Relaxed structures: ScInAl2S6

The amount of Hg in ScInAl2S6 was varied, by putting it in place of one Al atom (site 2 of 2) in cells of 40 and 20 atoms. In each cell the atoms and the lattice relaxed.

Hg substituting for Al (site 2 of 2) in ScInAl2S6 (R3), 12.5% Hg, spin-polarized, relaxed in r2SCAN (VASP):
{"group": "R3", "cell": {"a": 12.684, "c": 17.051}, "sites": [["Al", "3a", 0, 0, 0.3482], ["Al", "9b", 0.0003, 0.4997, 0.1505], ["Al", "9b", 0.0059, 0.5033, 0.3469], ["Hg", "3a", 0, 0, 0.1334], ["In", "3a", 0, 0, 0.8554], ["In", "9b", 0.167, 0.8314, 0.1892], ["S", "9b", 0.0002, 0.1486, 0.2558], ["S", "9b", 0.001, 0.8143, 0.0806], ["S", "9b", 0.0012, 0.3372, 0.7495], ["S", "9b", 0.0264, 0.1861, 0.5814], ["S", "9b", 0.0266, 0.6884, 0.5807], ["S", "9b", 0.1616, 0.4744, 0.5828], ["S", "9b", 0.1636, 0.1597, 0.7478], ["S", "9b", 0.1662, 0.6692, 0.082], ["Sc", "3a", 0, 0, 0.6564], ["Sc", "9b", 0.1672, 0.8326, 0.9884]]}

Hg substituting for Al (site 2 of 2) in ScInAl2S6 (R3), 12.5% Hg, spin-polarized, relaxed in PBEsol (GPAW) (doubtful):
{"group": "R3", "cell": {"a": 12.617, "c": 16.937}, "sites": [["Al", "3a", 0, 0, 0.3488], ["Al", "9b", 0, 0.4994, 0.1506], ["Al", "9b", 0.0057, 0.5029, 0.3468], ["Hg", "3a", 0, 0, 0.1369], ["In", "3a", 0, 0, 0.8559], ["In", "9b", 0.1666, 0.8308, 0.1893], ["S", "9b", 0.0006, 0.3375, 0.7489], ["S", "9b", 0.0023, 0.8161, 0.08], ["S", "9b", 0.0263, 0.1846, 0.581], ["S", "9b", 0.0271, 0.6875, 0.5811], ["S", "9b", 0.1488, 0.0008, 0.255], ["S", "9b", 0.1602, 0.4738, 0.5825], ["S", "9b", 0.163, 0.1592, 0.7478], ["S", "9b", 0.1656, 0.67, 0.0816], ["Sc", "3a", 0, 0, 0.6572], ["Sc", "9b", 0.1674, 0.335, 0.989]]}

Hg substituting for Al (site 2 of 2) in ScInAl2S6 (R3), 25% Hg, relaxed in r2SCAN (VASP) (doubtful):
20
Lattice="-3.1926 -5.5298 0 3.1926 -5.5298 0 -3.1926 -1.8433 11.429" pbc="T T T"
Sc 0 -7.373 0.114
S -2.198 -7.617 1.315
S 0.888 -5.348 1.315
S -1.883 -3.625 1.315
In -3.193 -5.53 2.328
Hg 0 -3.687 3.611
S -0.769 -9.265 4.323
S -1.254 -5.761 4.323
S -1.17 -1.564 4.323
Al 0 -7.373 5.511
Sc -3.193 -5.53 5.989
S -2.262 -11.322 7.181
S -1.834 -7.358 7.181
S -2.288 -3.439 7.181
In -3.193 -9.216 8.243
Al 0 -7.373 8.849
S -1.083 -9.215 9.991
S -4.249 -7.39 9.991
S -1.053 -5.515 9.991
Al -3.193 -5.53 11.217

Hg substituting for Al (site 2 of 2) in ScInAl2S6 (R3), 25% Hg, relaxed in PBEsol (GPAW):
20
Lattice="-3.1747 -5.4987 0 3.1747 -5.4987 0 -3.1747 -1.8329 11.3402" pbc="T T T"
Sc 0 -7.332 0.117
S -2.181 -7.578 1.316
S 0.877 -5.319 1.316
S -1.87 -3.598 1.316
In -3.175 -5.499 2.34
Hg 0 -3.666 3.443
S -0.785 -9.231 4.297
S -1.252 -5.702 4.297
S -1.137 -1.563 4.297
Al 0 -7.332 5.457
Sc -3.175 -5.499 5.95
S -2.239 -11.263 7.131
S -1.825 -7.305 7.131
S -2.285 -3.427 7.131
In -3.175 -9.164 8.179
Al 0 -7.332 8.781
S -1.087 -9.156 9.931
S -4.225 -7.361 9.931
S -1.037 -5.477 9.931
Al -3.175 -5.499 11.109
